Relaxed structures: Pb4SnS5

The amount of Br in Pb4SnS5 was varied, by putting it in place of one S atom (site 1 of 3) in cells of 30 and 10 atoms. In each cell the atoms and the lattice relaxed.

Br substituting for S (site 1 of 3) in Pb4SnS5 (R-3m), 6.67% Br, relaxed in PBE (VASP):
30
Lattice="6.3789 -3.6829 0.0502 6.3433 3.6211 0.0251 -2.0242 1.1686 17.5778" pbc="T T T"
Pb 0.002 -0.001 0.013
Pb 4.24 -0.016 0.045
Pb 8.478 -0.043 0.07
S 4.236 -2.446 1.846
S 6.361 1.148 1.849
S 2.15 1.221 1.824
Sn 2.349 -1.356 3.469
Sn 6.385 -1.035 3.476
Sn 4.053 2.292 3.451
S 8.509 -0.055 5.22
S 4.266 -0.037 5.194
Br 0.027 -0.016 5.267
Pb 2.28 1.249 7.141
Pb 4.171 -2.408 7.164
Pb 6.402 1.022 7.167
S 6.418 -1.297 8.827
S 2.153 -1.243 8.804
S 4.297 2.394 8.802
Pb 0.067 -0.039 10.632
Pb 4.308 -0.054 10.664
Pb 8.544 -0.083 10.689
S 2.187 1.166 12.336
S 4.322 -2.495 12.373
S 6.427 1.144 12.361
Pb 2.211 -1.277 14.143
Pb 4.313 2.37 14.142
Pb 6.447 -1.299 14.167
S 4.333 -0.1 15.897
S 8.597 -0.081 15.922
S 0.069 -0.04 15.874

Br substituting for S (site 1 of 3) in Pb4SnS5 (R-3m), 20% Br, relaxed in PBE (VASP):
10
Lattice="-4.1421 0 0 2.0711 -3.5872 0 2.0711 1.1957 18.98" pbc="T T T"
S 0 -2.391 1.924
Sn -2.071 -1.196 3.394
Br 0 0 5.703
Pb 0 -2.391 7.976
S 2.071 -1.196 9.589
Pb 0 0 11.596
S 0 -2.391 13.347
Pb 2.071 -1.196 15.178
S 0 0 17.106
Pb 0 -2.391 18.775
